Relaxed structures: Ti2GaC

One point defect at a time was put into Ti2GaC: Ga vacancy; O interstitial. The perfect cell has 32 atoms. Its lattice was held, and the atoms relaxed.

A neutral Ga vacancy in Ti2GaC (P63/mmc), 32-atom cell, relaxed in PBEsol (Quantum ESPRESSO):
{"group": "P-6m2", "cell": {"a": 6.088, "c": 13.288}, "sites": [["C", "2h", "1/3", "2/3", 0.2507], ["C", "6n", 0.3335, 0.1667, 0.2528], ["Ga", "1e", "2/3", "1/3", 0], ["Ga", "3j", 0.1666, 0.3332, 0], ["Ga", "3k", 0.0072, 0.5036, 0.5], ["Ti", "2g", 0, 0, 0.1673], ["Ti", "2i", "2/3", "1/3", 0.3382], ["Ti", "6n", 0.1694, 0.3388, 0.3366], ["Ti", "6n", 0.5008, 0.0016, 0.1661]]}

A neutral O interstitial in Ti2GaC (P63/mmc), 32-atom cell, relaxed in PBEsol (Quantum ESPRESSO):
33
Lattice="6.0883 0 0 -3.0441 5.2726 0 0 0 13.2882" pbc="T T T"
C 0 5.271 0.006
C 0 0.004 0.06
C -1.518 2.633 0.06
C 1.518 2.633 0.06
Ti 3.044 1.71 1.151
Ti 0 1.757 1.225
Ti -1.483 4.415 1.153
Ti 1.483 4.415 1.153
Ga 3.044 3.502 2.954
Ga 1.558 0.858 3.404
Ga 4.531 0.858 3.404
Ga 0 3.559 3.405
O 3.044 3.52 4.744
Ti 0 1.759 5.662
Ti 3.044 1.786 5.679
Ti -1.544 4.383 5.68
Ti 1.544 4.383 5.68
C 0 0.004 6.836
C 3.044 0.002 6.837
C -1.52 2.637 6.836
C 1.52 2.637 6.836
Ti 1.522 0.881 7.944
Ti 4.566 0.881 7.944
Ti 0 3.516 7.944
Ti 3.044 3.517 7.984
Ga 0 1.758 10.07
Ga 3.044 1.754 10.085
Ga -1.518 4.396 10.085
Ga 1.518 4.396 10.085
Ti 1.509 0.885 12.208
Ti 4.58 0.885 12.208
Ti 0 3.498 12.208
Ti 3.044 3.514 12.223
